Relaxed structures: In2SbBi

One point defect at a time was put into strained In2SbBi: Bi vacancy; Sb-on-Bi antisite. The perfect cell has 28 atoms. Its lattice was held, and the atoms relaxed.

In2SbBi (R3m), under +0.8% of biaxial strain in the (0001) plane ({111} on the underlying cubic axes), relaxed in PBEsol (VASP):
{"group": "R3m", "cell": {"a": 4.72, "c": 22.793}, "sites": [["Bi", "3a", 0, 0, 0.1249], ["In", "3a", 0, 0, 0.5016], ["In", "3a", 0, 0, 0.9974], ["Sb", "3a", 0, 0, 0.6261]]}

A neutral Bi vacancy in In2SbBi (R3m), under +0.8% of biaxial strain in the (0001) plane ({111} on the underlying cubic axes), 28-atom cell, relaxed in PBEsol (VASP):
{"group": "R3", "cell": {"a": 12.487, "c": 22.793}, "sites": [["Bi", "9b", 0.0602, 0.8041, 0.2203], ["Bi", "9b", 0.1462, 0.4117, 0.5599], ["In", "3a", 0, 0, 0.4038], ["In", "3a", 0, 0, 0.9316], ["In", "9b", 0.0312, 0.8543, 0.597], ["In", "9b", 0.0458, 0.8052, 0.0919], ["In", "9b", 0.146, 0.431, 0.4328], ["In", "9b", 0.1477, 0.4241, 0.9259], ["Sb", "3a", 0, 0, 0.0566], ["Sb", "9b", 0.0476, 0.8153, 0.7212], ["Sb", "9b", 0.1367, 0.4237, 0.0523]]}

A neutral Sb-on-Bi antisite in In2SbBi (R3m), under +0.8% of biaxial strain in the (0001) plane ({111} on the underlying cubic axes), 28-atom cell, relaxed in PBEsol (VASP):
{"group": "R3", "cell": {"a": 12.487, "c": 22.793}, "sites": [["Bi", "9b", 0.049, 0.8095, 0.2199], ["Bi", "9b", 0.1427, 0.4275, 0.5539], ["In", "3a", 0, 0, 0.4287], ["In", "3a", 0, 0, 0.9303], ["In", "9b", 0.0464, 0.8132, 0.596], ["In", "9b", 0.0474, 0.8089, 0.0922], ["In", "9b", 0.1425, 0.4287, 0.4263], ["In", "9b", 0.1441, 0.4287, 0.9303], ["Sb", "3a", 0, 0, 0.0547], ["Sb", "3a", 0, 0, 0.5536], ["Sb", "9b", 0.0471, 0.81, 0.7207], ["Sb", "9b", 0.1435, 0.4296, 0.055]]}
